Relaxed structures: AlBN2

In AlBN2, every N atom was replaced by P, As or Sb. Each began in the structure of AlBN2, and the atoms and the lattice relaxed within its symmetry.

AlBP2 (P-4m2), relaxed in PBE (SIESTA):
{"group": "P-4m2", "cell": {"a": 3.517, "c": 5.255}, "sites": [["Al", "1a", 0, 0, 0], ["B", "1c", 0.5, 0.5, 0.5], ["P", "2g", 0, 0.5, 0.7087]]}

AlBAs2 (P-4m2), relaxed in PBE (SIESTA):
{"group": "P-4m2", "cell": {"a": 3.702, "c": 5.477}, "sites": [["Al", "1a", 0, 0, 0], ["As", "2g", 0, 0.5, 0.7126], ["B", "1c", 0.5, 0.5, 0.5]]}

AlBSb2 (P-4m2), relaxed in PBE (SIESTA):
{"group": "P-4m2", "cell": {"a": 4.042, "c": 5.939}, "sites": [["Al", "1a", 0, 0, 0], ["B", "1c", 0.5, 0.5, 0.5], ["Sb", "2g", 0, 0.5, 0.7147]]}
